Relaxed structures: LaPt2Si

A uniaxial stress strained LaPt2Si along [11-20]. Positive strain is tensile. The atoms and the rest of the lattice relaxed, so that the only stress is the imposed one.

LaPt2Si (R-3m), -1% uniaxial strain along [11-20], relaxed in PBEsol (GPAW):
{"group": "C2/m", "cell": {"a": 7.289, "b": 4.151, "c": 5.784, "beta": 114.98}, "sites": [["La", "2a", 0, 0, 0], ["Pt", "4i", 0.2085, 0, 0.6262], ["Si", "2d", 0, 0.5, 0.5]]}

LaPt2Si (R-3m), +1% uniaxial strain along [11-20], relaxed in PBEsol (GPAW):
{"group": "C2/m", "cell": {"a": 7.238, "b": 4.235, "c": 5.73, "beta": 114.76}, "sites": [["La", "2a", 0, 0, 0], ["Pt", "4i", 0.2084, 0, 0.6244], ["Si", "2d", 0, 0.5, 0.5]]}

LaPt2Si (R-3m), +2% uniaxial strain along [11-20], relaxed in PBEsol (GPAW):
{"group": "C2/m", "cell": {"a": 7.214, "b": 4.277, "c": 5.703, "beta": 114.63}, "sites": [["La", "2a", 0, 0, 0], ["Pt", "4i", 0.2084, 0, 0.6236], ["Si", "2d", 0, 0.5, 0.5]]}

LaPt2Si (R-3m), +2% uniaxial strain along [11-20], other dimensions held, relaxed in PBEsol (GPAW):
{"group": "C2/m", "cell": {"a": 7.263, "b": 4.277, "c": 5.757, "beta": 114.87}, "sites": [["La", "2a", 0, 0, 0], ["Pt", "4i", 0.208, 0, 0.622], ["Si", "2d", 0, 0.5, 0.5]]}
